Relaxed structures from a DFT study of Re on Mo's site in MoSe2 (P63/mmc)

They can include metastable forms and reference structures, such as a clean host or a free molecule. Learned potentials proposed many of the starting structures, and made any amorphous part.

A periodic cell (Mo17ReSe36, charge +1), relaxed in r2SCAN+rVV10:
54
Lattice="9.916 0 0 4.958 8.5875 0 0 0 13.0926" pbc="T T T"
Se 1.64 0.961 1.609
Se 4.959 0.956 1.602
Se 8.279 0.964 1.609
Se 3.309 3.819 1.593
Se 6.61 3.819 1.592
Se 9.915 3.807 1.609
Se 4.959 6.678 1.592
Se 8.262 6.679 1.595
Se 11.571 6.68 1.6
Mo 3.298 1.91 3.258
Mo 6.612 1.909 3.258
Re 9.914 1.907 3.259
Mo 4.955 4.766 3.256
Mo 8.254 4.763 3.259
Mo 11.57 4.762 3.258
Mo 6.601 7.627 3.258
Mo 9.911 7.628 3.258
Mo 13.225 7.63 3.258
Se 1.645 0.959 4.91
Se 4.96 0.955 4.914
Se 8.28 0.962 4.907
Se 3.311 3.819 4.921
Se 6.608 3.818 4.923
Se 9.917 3.805 4.907
Se 4.959 6.674 4.923
Se 8.264 6.679 4.922
Se 11.571 6.679 4.915
Se 3.305 1.907 8.149
Se 6.609 1.907 8.149
Se 9.915 1.907 8.149
Se 8.262 4.77 8.149
Se 11.569 4.77 8.149
Se 6.61 7.632 8.149
Se 9.915 7.632 8.149
Se 13.22 7.631 8.149
Se 4.957 4.77 8.151
Mo 1.658 0.958 9.805
Mo 4.963 0.957 9.806
Mo 8.268 0.957 9.805
Mo 3.31 3.82 9.806
Mo 6.616 3.82 9.806
Mo 9.921 3.821 9.804
Mo 4.963 6.683 9.806
Mo 8.268 6.683 9.806
Mo 11.573 6.683 9.806
Se 3.304 1.906 11.462
Se 6.611 1.906 11.462
Se 9.916 1.907 11.46
Se 4.957 4.769 11.462
Se 8.264 4.769 11.462
Se 11.567 4.769 11.462
Se 6.611 7.632 11.462
Se 9.915 7.631 11.463
Se 13.22 7.632 11.462

A periodic cell (Mo17ReSe36, charge -1), relaxed in r2SCAN+rVV10:
54
Lattice="9.916 0 0 4.958 8.5875 0 0 0 13.0926" pbc="T T T"
Se 9.935 3.912 1.532
Se 4.966 0.984 1.619
Se 3.306 3.815 1.621
Se 6.645 3.818 1.622
Se 4.971 6.634 1.597
Se 8.299 6.689 1.596
Se 11.564 6.702 1.596
Se 8.358 0.947 1.683
Se 1.57 0.954 1.69
Mo 3.294 1.91 3.275
Mo 6.634 1.907 3.271
Re 9.909 2.17 3.275
Mo 4.962 4.758 3.274
Mo 8.337 4.795 3.273
Mo 11.535 4.799 3.271
Mo 6.619 7.521 3.273
Mo 13.232 7.526 3.271
Mo 9.923 7.657 3.273
Se 8.362 0.947 4.859
Se 1.569 0.955 4.859
Se 4.969 0.986 4.928
Se 3.304 3.817 4.925
Se 6.647 3.818 4.922
Se 4.97 6.635 4.946
Se 11.568 6.702 4.946
Se 9.94 3.917 5.013
Se 8.3 6.69 4.951
Se 3.32 1.909 8.157
Se 6.62 1.908 8.158
Se 9.928 1.913 8.158
Se 4.969 4.766 8.158
Se 8.274 4.772 8.158
Se 11.58 4.774 8.158
Se 6.623 7.638 8.162
Se 9.926 7.635 8.159
Se 13.238 7.639 8.159
Mo 1.67 0.967 9.819
Mo 4.975 0.956 9.819
Mo 8.282 0.967 9.82
Mo 3.323 3.821 9.819
Mo 6.626 3.821 9.819
Mo 9.931 3.821 9.819
Mo 4.976 6.677 9.817
Mo 8.284 6.685 9.82
Mo 11.585 6.691 9.817
Se 3.319 1.912 11.48
Se 6.622 1.91 11.481
Se 9.929 1.914 11.482
Se 4.97 4.769 11.482
Se 8.276 4.772 11.479
Se 11.581 4.776 11.476
Se 6.622 7.637 11.474
Se 9.931 7.635 11.482
Se 13.238 7.636 11.475

A periodic cell (Mo17ReSe36, atomic moments summing to 1 μB), relaxed in r2SCAN+rVV10:
54
Lattice="9.916 0 0 4.958 8.5875 0 0 0 13.0926" pbc="T T T"
Se 1.596 0.949 1.645
Se 4.948 0.962 1.608
Se 8.303 0.952 1.645
Se 3.297 3.81 1.605
Se 6.614 3.813 1.604
Se 9.916 3.862 1.569
Se 4.952 6.65 1.591
Se 8.269 6.677 1.592
Se 11.555 6.685 1.593
Mo 3.286 1.906 3.262
Mo 6.606 1.908 3.261
Re 9.9 2.04 3.261
Mo 4.949 4.755 3.262
Mo 8.279 4.775 3.261
Mo 11.546 4.779 3.26
Mo 6.598 7.558 3.262
Mo 9.905 7.632 3.262
Mo 13.213 7.567 3.261
Se 1.596 0.949 4.879
Se 4.95 0.962 4.916
Se 8.306 0.952 4.878
Se 3.296 3.811 4.918
Se 6.616 3.813 4.918
Se 4.951 6.65 4.931
Se 8.269 6.676 4.931
Se 11.557 6.684 4.929
Se 9.917 3.863 4.952
Se 3.305 1.904 8.145
Se 6.61 1.904 8.146
Se 9.915 1.905 8.146
Se 4.957 4.765 8.146
Se 8.262 4.768 8.146
Se 11.569 4.768 8.146
Se 6.611 7.631 8.146
Se 9.915 7.631 8.146
Se 13.222 7.632 8.146
Mo 1.658 0.957 9.804
Mo 4.963 0.954 9.804
Mo 8.269 0.957 9.805
Mo 3.311 3.817 9.804
Mo 6.615 3.817 9.804
Mo 9.92 3.818 9.803
Mo 4.963 6.678 9.803
Mo 8.269 6.68 9.804
Mo 11.574 6.682 9.803
Se 3.305 1.905 11.462
Se 6.611 1.904 11.463
Se 9.916 1.906 11.462
Se 4.958 4.766 11.462
Se 8.263 4.767 11.461
Se 11.569 4.768 11.46
Se 6.61 7.63 11.46
Se 9.917 7.63 11.462
Se 13.223 7.63 11.46

A periodic cell (Mo37ReSe76, charge +1), relaxed in r2SCAN+rVV10:
114
Lattice="-11.5687 -8.5875 0 -13.2214 5.725 0 -6.6107 0 -13.0926" pbc="T T T"
Se -16.542 -7.626 -11.47
Se -24.797 -4.768 -11.481
Se -21.492 -4.768 -11.485
Se -18.18 -4.788 -11.47
Se -14.868 -4.767 -11.484
Se -26.449 -1.905 -11.482
Se -23.144 -1.907 -11.482
Se -19.833 -1.916 -11.482
Se -16.526 -1.915 -11.481
Se -13.216 -1.905 -11.481
Se -9.91 -1.905 -11.482
Se -21.484 0.947 -11.482
Se -18.18 0.946 -11.481
Se -24.786 0.958 -11.482
Se -14.875 0.953 -11.479
Se -11.565 0.958 -11.481
Se -8.25 0.963 -11.47
Se -19.832 3.809 -11.485
Se -16.533 3.817 -11.481
Re -18.18 -6.68 -9.82
Mo -14.882 -6.673 -9.82
Mo -26.452 -3.812 -9.82
Mo -23.142 -3.815 -9.82
Mo -19.833 -3.826 -9.82
Mo -16.526 -3.826 -9.82
Mo -13.218 -3.813 -9.82
Mo -21.486 -0.962 -9.82
Mo -18.18 -0.963 -9.82
Mo -14.873 -0.958 -9.82
Mo -24.796 -0.949 -9.82
Mo -11.561 -0.949 -9.82
Mo -8.254 -0.95 -9.82
Mo -23.13 1.912 -9.82
Mo -19.832 1.904 -9.82
Mo -16.531 1.909 -9.82
Mo -13.22 1.913 -9.82
Mo -9.91 1.915 -9.82
Mo -18.188 4.774 -9.82
Se -16.542 -7.625 -8.17
Se -21.492 -4.767 -8.155
Se -18.179 -4.788 -8.17
Se -14.868 -4.767 -8.156
Se -11.564 -4.767 -8.159
Se -26.449 -1.905 -8.159
Se -23.144 -1.907 -8.158
Se -19.833 -1.916 -8.158
Se -16.526 -1.915 -8.158
Se -13.216 -1.905 -8.159
Se -9.91 -1.905 -8.158
Se -21.483 0.948 -8.158
Se -18.179 0.947 -8.158
Se -14.874 0.954 -8.161
Se -11.565 0.958 -8.159
Se -8.25 0.963 -8.17
Se -19.832 3.809 -8.155
Se -16.533 3.818 -8.158
Se -13.229 3.82 -8.158
Se -18.179 -6.679 -4.93
Se -14.874 -6.679 -4.932
Se -11.568 -6.679 -4.934
Se -23.137 -3.816 -4.933
Se -19.831 -3.816 -4.932
Se -16.526 -3.816 -4.932
Se -13.221 -3.816 -4.933
Se -9.915 -3.816 -4.933
Se -21.484 -0.954 -4.933
Se -18.179 -0.953 -4.933
Se -14.873 -0.953 -4.933
Se -11.568 -0.953 -4.932
Se -8.263 -0.953 -4.932
Se -4.957 -0.953 -4.932
Se -19.832 1.909 -4.932
Se -16.526 1.909 -4.933
Se -13.221 1.909 -4.932
Se -9.915 1.908 -4.932
Se -14.873 4.771 -4.933
Mo -13.221 -7.634 -3.274
Mo -21.484 -4.771 -3.273
Mo -18.179 -4.771 -3.272
Mo -14.874 -4.771 -3.273
Mo -11.568 -4.771 -3.274
Mo -8.263 -4.771 -3.273
Mo -23.137 -1.908 -3.274
Mo -19.831 -1.908 -3.273
Mo -16.526 -1.908 -3.273
Mo -13.221 -1.908 -3.273
Mo -9.916 -1.908 -3.273
Mo -6.611 -1.908 -3.273
Mo -18.179 0.955 -3.273
Mo -14.874 0.955 -3.273
Mo -11.568 0.955 -3.273
Mo -8.263 0.954 -3.272
Mo -4.957 0.954 -3.272
Mo -16.526 3.817 -3.273
Mo -13.221 3.817 -3.273
Se -14.872 -6.679 -1.614
Se -11.568 -6.678 -1.616
Se -23.136 -3.815 -1.614
Se -19.831 -3.816 -1.614
Se -16.526 -3.816 -1.614
Se -13.22 -3.816 -1.614
Se -9.916 -3.816 -1.614
Se -6.61 -3.816 -1.614
Se -21.484 -0.954 -1.614
Se -18.178 -0.953 -1.613
Se -14.873 -0.953 -1.614
Se -11.568 -0.953 -1.614
Se -8.263 -0.954 -1.613
Se -4.958 -0.954 -1.613
Se -16.526 1.909 -1.614
Se -13.221 1.909 -1.614
Se -9.915 1.91 -1.613
Se -6.61 1.909 -1.612
Se -14.873 4.772 -1.614

A periodic cell (Mo37ReSe76, charge -1), relaxed in r2SCAN+rVV10:
114
Lattice="-11.5687 -8.5875 0 -13.2214 5.725 0 -6.6107 0 -13.0926" pbc="T T T"
Se -18.179 -4.69 -11.564
Se -24.78 -4.774 -11.47
Se -21.467 -4.775 -11.478
Se -14.891 -4.779 -11.479
Se -26.475 -1.915 -11.479
Se -23.15 -1.915 -11.481
Se -19.836 -1.897 -11.475
Se -16.519 -1.9 -11.474
Se -13.215 -1.912 -11.477
Se -9.93 -1.927 -11.505
Se -24.807 0.942 -11.474
Se -21.498 0.942 -11.48
Se -18.166 0.948 -11.482
Se -14.855 0.953 -11.48
Se -11.535 0.95 -11.479
Se -19.831 3.77 -11.487
Se -16.509 3.801 -11.502
Se -16.612 -7.643 -11.414
Se -8.179 0.944 -11.414
Mo -14.898 -6.682 -9.819
Re -18.181 -6.431 -9.819
Mo -26.453 -3.825 -9.819
Mo -23.124 -3.816 -9.82
Mo -19.789 -3.813 -9.82
Mo -16.567 -3.817 -9.819
Mo -13.238 -3.821 -9.82
Mo -8.273 -1.067 -9.82
Mo -24.811 -0.971 -9.82
Mo -21.501 -0.959 -9.82
Mo -14.859 -0.951 -9.82
Mo -11.551 -0.963 -9.82
Mo -18.175 -0.949 -9.82
Mo -23.155 1.91 -9.82
Mo -19.83 1.879 -9.82
Mo -16.507 1.912 -9.82
Mo -13.199 1.898 -9.819
Mo -9.893 1.907 -9.82
Mo -18.17 4.659 -9.82
Se -16.612 -7.643 -8.225
Se -21.467 -4.775 -8.162
Se -14.891 -4.779 -8.16
Se -11.585 -4.783 -8.166
Se -26.475 -1.915 -8.159
Se -23.149 -1.915 -8.158
Se -19.836 -1.898 -8.165
Se -16.519 -1.9 -8.165
Se -13.215 -1.912 -8.162
Se -21.497 0.942 -8.16
Se -18.166 0.948 -8.158
Se -8.179 0.944 -8.225
Se -14.856 0.953 -8.159
Se -11.534 0.95 -8.16
Se -19.831 3.77 -8.153
Se -13.211 3.814 -8.168
Se -18.179 -4.689 -8.075
Se -9.93 -1.928 -8.134
Se -16.509 3.801 -8.137
Se -18.178 -6.677 -4.934
Se -14.876 -6.679 -4.936
Se -11.569 -6.678 -4.934
Se -23.136 -3.816 -4.931
Se -19.833 -3.815 -4.932
Se -16.525 -3.815 -4.933
Se -13.222 -3.817 -4.933
Se -9.916 -3.817 -4.934
Se -21.484 -0.955 -4.933
Se -18.18 -0.954 -4.932
Se -14.875 -0.954 -4.933
Se -11.569 -0.953 -4.936
Se -8.262 -0.952 -4.935
Se -4.957 -0.952 -4.933
Se -19.832 1.906 -4.935
Se -16.527 1.908 -4.933
Se -13.22 1.909 -4.934
Se -9.913 1.91 -4.936
Se -14.872 4.772 -4.933
Mo -13.222 -7.631 -3.274
Mo -21.483 -4.771 -3.271
Mo -18.179 -4.77 -3.274
Mo -14.874 -4.772 -3.273
Mo -11.568 -4.77 -3.272
Mo -8.263 -4.771 -3.274
Mo -23.137 -1.906 -3.273
Mo -19.832 -1.908 -3.27
Mo -16.526 -1.908 -3.271
Mo -13.221 -1.907 -3.274
Mo -9.916 -1.907 -3.276
Mo -6.61 -1.909 -3.275
Mo -18.179 0.955 -3.272
Mo -14.873 0.954 -3.274
Mo -11.568 0.954 -3.275
Mo -8.262 0.956 -3.273
Mo -4.956 0.957 -3.272
Mo -16.526 3.817 -3.273
Mo -13.22 3.816 -3.272
Se -14.871 -6.679 -1.61
Se -11.569 -6.678 -1.612
Se -23.137 -3.815 -1.612
Se -19.831 -3.817 -1.611
Se -16.526 -3.817 -1.612
Se -13.222 -3.815 -1.613
Se -9.915 -3.814 -1.614
Se -6.612 -3.817 -1.613
Se -21.487 -0.954 -1.609
Se -18.18 -0.954 -1.611
Se -14.873 -0.953 -1.612
Se -11.567 -0.953 -1.614
Se -8.262 -0.954 -1.615
Se -4.958 -0.953 -1.614
Se -16.526 1.909 -1.614
Se -13.22 1.906 -1.612
Se -9.916 1.907 -1.614
Se -6.61 1.91 -1.613
Se -14.874 4.773 -1.613

A periodic cell (Mo37ReSe76, atomic moments summing to 0.9 μB), relaxed in r2SCAN+rVV10:
114
Lattice="-11.5687 -8.5875 0 -13.2214 5.725 0 -6.6107 0 -13.0926" pbc="T T T"
Se -24.792 -4.769 -11.473
Se -21.484 -4.768 -11.478
Se -14.883 -4.768 -11.478
Se -18.182 -4.723 -11.508
Se -26.468 -1.909 -11.478
Se -23.153 -1.908 -11.478
Se -19.842 -1.898 -11.475
Se -16.526 -1.897 -11.476
Se -13.22 -1.905 -11.476
Se -9.927 -1.917 -11.491
Se -21.498 0.949 -11.477
Se -24.802 0.951 -11.477
Se -18.178 0.953 -11.477
Se -14.866 0.958 -11.476
Se -11.551 0.957 -11.477
Se -19.835 3.791 -11.485
Se -16.522 3.81 -11.491
Se -16.58 -7.635 -11.439
Se -8.214 0.953 -11.436
Mo -14.892 -6.671 -9.817
Re -18.179 -6.538 -9.817
Mo -26.455 -3.817 -9.817
Mo -23.138 -3.812 -9.817
Mo -19.823 -3.808 -9.817
Mo -16.54 -3.807 -9.817
Mo -13.23 -3.813 -9.817
Mo -24.812 -0.955 -9.817
Mo -21.5 -0.954 -9.817
Mo -18.181 -0.951 -9.817
Mo -11.562 -0.953 -9.817
Mo -8.27 -1.022 -9.817
Mo -14.871 -0.95 -9.817
Mo -23.153 1.912 -9.817
Mo -19.838 1.895 -9.817
Mo -16.52 1.913 -9.817
Mo -13.21 1.907 -9.817
Mo -9.9 1.915 -9.817
Mo -18.181 4.707 -9.817
Se -16.58 -7.635 -8.195
Se -21.484 -4.768 -8.156
Se -14.883 -4.768 -8.155
Se -11.581 -4.774 -8.157
Se -26.468 -1.909 -8.156
Se -23.153 -1.908 -8.157
Se -19.841 -1.898 -8.159
Se -16.526 -1.897 -8.158
Se -13.22 -1.905 -8.158
Se -21.498 0.949 -8.157
Se -18.178 0.953 -8.157
Se -14.866 0.958 -8.158
Se -11.551 0.957 -8.157
Se -8.214 0.953 -8.198
Se -13.223 3.819 -8.161
Se -18.183 -4.723 -8.126
Se -9.927 -1.916 -8.142
Se -19.835 3.791 -8.149
Se -16.522 3.81 -8.143
Se -18.178 -6.678 -4.932
Se -14.875 -6.679 -4.934
Se -11.568 -6.679 -4.933
Se -23.137 -3.816 -4.932
Se -19.831 -3.816 -4.932
Se -16.525 -3.815 -4.931
Se -13.221 -3.816 -4.932
Se -9.916 -3.816 -4.933
Se -21.484 -0.954 -4.932
Se -18.179 -0.954 -4.932
Se -14.874 -0.954 -4.933
Se -11.568 -0.953 -4.934
Se -8.262 -0.953 -4.933
Se -4.958 -0.953 -4.933
Se -19.832 1.908 -4.933
Se -16.527 1.909 -4.933
Se -13.22 1.909 -4.933
Se -9.914 1.909 -4.935
Se -14.873 4.771 -4.932
Mo -13.222 -7.633 -3.273
Mo -21.484 -4.771 -3.272
Mo -18.179 -4.771 -3.272
Mo -14.873 -4.772 -3.272
Mo -11.568 -4.771 -3.273
Mo -8.264 -4.772 -3.272
Mo -23.137 -1.908 -3.273
Mo -19.832 -1.909 -3.271
Mo -16.527 -1.908 -3.271
Mo -13.221 -1.907 -3.273
Mo -9.916 -1.908 -3.274
Mo -6.61 -1.909 -3.273
Mo -18.179 0.954 -3.272
Mo -14.874 0.954 -3.273
Mo -11.568 0.954 -3.274
Mo -8.262 0.955 -3.272
Mo -4.957 0.955 -3.271
Mo -16.527 3.817 -3.273
Mo -13.221 3.816 -3.272
Se -14.872 -6.679 -1.61
Se -11.569 -6.678 -1.613
Se -23.137 -3.815 -1.612
Se -19.832 -3.816 -1.611
Se -16.525 -3.816 -1.612
Se -13.221 -3.815 -1.613
Se -9.915 -3.815 -1.613
Se -6.611 -3.816 -1.612
Se -21.485 -0.954 -1.61
Se -18.179 -0.953 -1.611
Se -14.873 -0.953 -1.612
Se -11.567 -0.953 -1.613
Se -8.262 -0.953 -1.613
Se -4.958 -0.954 -1.612
Se -16.526 1.909 -1.612
Se -13.22 1.908 -1.613
Se -9.915 1.909 -1.613
Se -6.61 1.909 -1.611
Se -14.874 4.772 -1.612

A periodic cell (Mo17ReSe36, charge +1), relaxed in HSE06:
54
Lattice="9.916 0 0 4.958 8.5875 0 0 0 13.0926" pbc="T T T"
Se 1.639 0.96 1.631
Se 4.958 0.955 1.623
Se 8.278 0.962 1.631
Se 3.308 3.818 1.614
Se 6.609 3.818 1.614
Se 9.914 3.806 1.63
Se 4.957 6.677 1.614
Se 8.261 6.678 1.616
Se 11.57 6.679 1.622
Mo 3.298 1.91 3.258
Mo 6.612 1.91 3.258
Re 9.914 1.907 3.259
Mo 4.955 4.767 3.256
Mo 8.254 4.764 3.259
Mo 11.57 4.762 3.258
Mo 6.601 7.627 3.258
Mo 9.911 7.628 3.258
Mo 13.225 7.63 3.258
Se 1.644 0.958 4.888
Se 4.958 0.954 4.892
Se 8.278 0.961 4.886
Se 3.31 3.818 4.9
Se 6.606 3.817 4.901
Se 9.916 3.804 4.886
Se 4.958 6.673 4.901
Se 8.263 6.678 4.9
Se 11.57 6.678 4.894
Se 3.306 1.908 8.171
Se 6.611 1.908 8.171
Se 9.917 1.908 8.171
Se 4.958 4.771 8.173
Se 8.263 4.771 8.171
Se 11.57 4.771 8.171
Se 6.611 7.633 8.171
Se 9.916 7.633 8.171
Se 13.222 7.632 8.171
Mo 1.658 0.957 9.805
Mo 4.963 0.957 9.806
Mo 8.268 0.957 9.805
Mo 3.309 3.82 9.806
Mo 6.616 3.82 9.806
Mo 9.921 3.82 9.804
Mo 4.963 6.683 9.806
Mo 8.268 6.683 9.806
Mo 11.573 6.683 9.806
Se 3.306 1.907 11.44
Se 6.612 1.907 11.44
Se 9.917 1.908 11.438
Se 4.959 4.77 11.44
Se 8.265 4.77 11.44
Se 11.568 4.77 11.44
Se 6.612 7.633 11.44
Se 9.917 7.633 11.441
Se 13.221 7.633 11.44

A periodic cell (Mo17ReSe36, net moment 1 μB), relaxed in HSE06:
54
Lattice="9.916 0 0 4.958 8.5875 0 0 0 13.0926" pbc="T T T"
Se 4.947 0.961 1.629
Se 3.296 3.809 1.627
Se 6.613 3.812 1.625
Se 9.914 3.861 1.591
Se 4.95 6.649 1.613
Se 8.268 6.676 1.613
Se 11.554 6.684 1.614
Se 1.595 0.948 1.667
Se 8.302 0.951 1.666
Mo 3.286 1.906 3.262
Mo 6.607 1.908 3.261
Re 9.901 2.04 3.261
Mo 4.949 4.755 3.262
Mo 8.279 4.775 3.261
Mo 11.546 4.779 3.26
Mo 6.598 7.558 3.262
Mo 9.905 7.632 3.262
Mo 13.213 7.567 3.261
Se 1.594 0.948 4.857
Se 4.948 0.961 4.894
Se 8.305 0.951 4.856
Se 3.294 3.81 4.896
Se 6.615 3.812 4.897
Se 9.916 3.862 4.93
Se 4.949 6.649 4.909
Se 8.268 6.675 4.91
Se 11.555 6.683 4.907
Se 3.306 1.905 8.167
Se 6.611 1.905 8.167
Se 9.916 1.906 8.168
Se 4.959 4.766 8.168
Se 8.263 4.768 8.167
Se 11.57 4.769 8.167
Se 6.612 7.632 8.168
Se 9.916 7.632 8.168
Se 13.224 7.633 8.168
Mo 1.657 0.957 9.804
Mo 4.962 0.954 9.804
Mo 8.268 0.957 9.805
Mo 3.31 3.817 9.804
Mo 6.615 3.816 9.804
Mo 9.92 3.817 9.803
Mo 4.963 6.678 9.803
Mo 8.269 6.68 9.804
Mo 11.574 6.682 9.803
Se 3.306 1.906 11.441
Se 6.612 1.905 11.441
Se 9.918 1.907 11.441
Se 4.959 4.767 11.44
Se 8.264 4.768 11.44
Se 11.57 4.769 11.439
Se 6.611 7.631 11.438
Se 9.918 7.631 11.441
Se 13.224 7.631 11.439

A periodic cell (Mo17ReSe36, net moment 1 μB), relaxed in HSE06:
54
Lattice="9.916 0 0 4.958 8.5875 0 0 0 13.0926" pbc="T T T"
Se 1.699 0.932 1.593
Se 4.967 0.942 1.613
Se 3.296 3.816 1.624
Se 6.583 3.825 1.614
Se 4.963 6.689 1.625
Se 8.271 6.686 1.611
Se 11.578 6.67 1.624
Se 8.286 0.99 1.663
Se 9.885 3.765 1.669
Re 10.033 1.816 3.257
Mo 3.318 1.886 3.256
Mo 6.558 1.935 3.258
Mo 4.942 4.775 3.258
Mo 8.194 4.803 3.258
Mo 11.563 4.759 3.258
Mo 6.631 7.643 3.257
Mo 9.921 7.623 3.257
Mo 13.225 7.629 3.258
Se 9.886 3.763 4.846
Se 1.701 0.932 4.92
Se 4.967 0.94 4.904
Se 8.287 0.989 4.853
Se 3.295 3.814 4.891
Se 6.584 3.825 4.903
Se 4.964 6.689 4.891
Se 8.271 6.685 4.904
Se 11.577 6.669 4.892
Se 3.304 1.91 8.17
Se 6.609 1.911 8.169
Se 9.915 1.909 8.169
Se 4.956 4.773 8.17
Se 8.262 4.772 8.169
Se 11.566 4.772 8.168
Se 6.609 7.634 8.17
Se 9.915 7.635 8.169
Se 13.219 7.635 8.168
Mo 1.655 0.959 9.805
Mo 4.961 0.959 9.805
Mo 8.266 0.959 9.805
Mo 3.306 3.822 9.805
Mo 6.613 3.822 9.805
Mo 9.918 3.821 9.805
Mo 4.959 6.685 9.805
Mo 8.266 6.684 9.805
Mo 11.571 6.683 9.805
Se 3.304 1.91 11.44
Se 6.61 1.909 11.441
Se 9.914 1.909 11.44
Se 4.955 4.772 11.44
Se 8.263 4.771 11.441
Se 11.566 4.771 11.442
Se 6.609 7.634 11.44
Se 9.915 7.634 11.44
Se 13.219 7.635 11.441

A periodic cell (Mo17ReSe36, charge +1), relaxed in DD-RSH-CAM:
54
Lattice="9.916 0 0 4.958 8.5875 0 0 0 13.0926" pbc="T T T"
Se 1.639 0.96 1.63
Se 4.958 0.955 1.622
Se 8.278 0.963 1.63
Se 3.308 3.819 1.614
Se 6.609 3.818 1.613
Se 9.914 3.807 1.629
Se 4.958 6.677 1.613
Se 8.261 6.679 1.616
Se 11.57 6.679 1.621
Mo 3.298 1.91 3.258
Mo 6.612 1.909 3.258
Re 9.914 1.907 3.259
Mo 4.955 4.766 3.256
Mo 8.254 4.764 3.259
Mo 11.57 4.762 3.258
Mo 6.601 7.627 3.258
Mo 9.911 7.628 3.258
Mo 13.224 7.63 3.258
Se 1.644 0.958 4.889
Se 4.958 0.955 4.893
Se 8.278 0.961 4.886
Se 3.31 3.818 4.9
Se 6.607 3.817 4.902
Se 9.916 3.804 4.887
Se 4.958 6.673 4.902
Se 8.263 6.678 4.901
Se 11.57 6.678 4.894
Se 3.306 1.908 8.17
Se 6.611 1.908 8.17
Se 9.917 1.908 8.17
Se 4.958 4.77 8.172
Se 8.263 4.771 8.17
Se 11.57 4.771 8.17
Se 6.611 7.633 8.17
Se 9.916 7.633 8.17
Se 13.221 7.632 8.17
Mo 1.658 0.958 9.805
Mo 4.963 0.957 9.806
Mo 8.268 0.958 9.805
Mo 3.309 3.82 9.806
Mo 6.616 3.82 9.806
Mo 9.921 3.821 9.804
Mo 4.963 6.683 9.806
Mo 8.268 6.683 9.806
Mo 11.573 6.683 9.806
Se 3.306 1.907 11.441
Se 6.612 1.907 11.441
Se 9.917 1.908 11.439
Se 4.958 4.77 11.441
Se 8.265 4.77 11.441
Se 11.568 4.77 11.441
Se 6.612 7.633 11.441
Se 9.917 7.632 11.442
Se 13.221 7.633 11.441

A periodic cell (Mo17ReSe36, net moment 1 μB), relaxed in DD-RSH-CAM:
54
Lattice="9.916 0 0 4.958 8.5875 0 0 0 13.0926" pbc="T T T"
Se 4.947 0.961 1.629
Se 3.296 3.81 1.626
Se 6.613 3.812 1.625
Se 9.914 3.862 1.59
Se 4.95 6.649 1.612
Se 8.268 6.676 1.612
Se 11.554 6.684 1.613
Se 1.595 0.949 1.666
Se 8.302 0.952 1.665
Mo 3.286 1.906 3.262
Mo 6.606 1.908 3.261
Re 9.9 2.04 3.261
Mo 4.949 4.755 3.262
Mo 8.279 4.775 3.261
Mo 11.546 4.779 3.26
Mo 6.598 7.558 3.262
Mo 9.905 7.632 3.262
Mo 13.213 7.567 3.261
Se 1.595 0.948 4.858
Se 4.948 0.961 4.895
Se 8.305 0.951 4.857
Se 3.294 3.81 4.897
Se 6.615 3.812 4.897
Se 9.916 3.862 4.931
Se 4.95 6.649 4.91
Se 8.268 6.676 4.91
Se 11.556 6.683 4.908
Se 3.306 1.905 8.166
Se 6.611 1.905 8.166
Se 9.916 1.906 8.167
Se 4.959 4.766 8.167
Se 8.263 4.768 8.167
Se 11.57 4.769 8.167
Se 6.612 7.632 8.167
Se 9.916 7.631 8.167
Se 13.224 7.633 8.167
Mo 1.658 0.957 9.804
Mo 4.963 0.954 9.804
Mo 8.268 0.957 9.805
Mo 3.31 3.817 9.804
Mo 6.615 3.817 9.804
Mo 9.92 3.818 9.803
Mo 4.963 6.678 9.803
Mo 8.269 6.68 9.804
Mo 11.574 6.682 9.803
Se 3.306 1.906 11.442
Se 6.612 1.905 11.442
Se 9.917 1.907 11.441
Se 4.959 4.767 11.441
Se 8.264 4.768 11.44
Se 11.57 4.769 11.439
Se 6.611 7.631 11.439
Se 9.918 7.631 11.442
Se 13.224 7.63 11.44

A periodic cell (Mo17ReSe36, net moment 1 μB), relaxed in DD-RSH-CAM:
54
Lattice="9.916 0 0 4.958 8.5875 0 0 0 13.0926" pbc="T T T"
Se 1.687 0.941 1.608
Se 4.97 0.946 1.613
Se 3.299 3.816 1.623
Se 6.59 3.819 1.618
Se 4.967 6.684 1.621
Se 8.271 6.694 1.605
Se 11.574 6.668 1.626
Se 8.28 0.972 1.653
Se 9.884 3.775 1.664
Re 9.997 1.827 3.258
Mo 3.325 1.89 3.257
Mo 6.572 1.921 3.259
Mo 4.945 4.777 3.258
Mo 8.203 4.82 3.258
Mo 11.562 4.756 3.258
Mo 6.63 7.636 3.258
Mo 9.916 7.629 3.258
Mo 13.229 7.62 3.259
Se 1.688 0.94 4.907
Se 4.971 0.944 4.904
Se 8.28 0.971 4.864
Se 3.299 3.815 4.893
Se 6.591 3.819 4.899
Se 9.884 3.774 4.852
Se 4.968 6.684 4.896
Se 8.272 6.693 4.912
Se 11.573 6.667 4.891
Se 3.305 1.91 8.168
Se 6.61 1.91 8.168
Se 9.915 1.909 8.168
Se 4.956 4.772 8.168
Se 8.262 4.771 8.167
Se 11.567 4.771 8.167
Se 6.609 7.634 8.169
Se 9.916 7.635 8.168
Se 13.22 7.635 8.167
Mo 1.655 0.959 9.804
Mo 4.962 0.959 9.805
Mo 8.267 0.959 9.804
Mo 3.307 3.822 9.804
Mo 6.614 3.822 9.805
Mo 9.919 3.821 9.804
Mo 4.96 6.684 9.805
Mo 8.267 6.684 9.804
Mo 11.572 6.683 9.804
Se 3.305 1.909 11.44
Se 6.611 1.909 11.441
Se 9.915 1.909 11.441
Se 4.956 4.772 11.441
Se 8.263 4.771 11.441
Se 11.567 4.771 11.442
Se 6.61 7.634 11.44
Se 9.916 7.634 11.44
Se 13.22 7.634 11.441
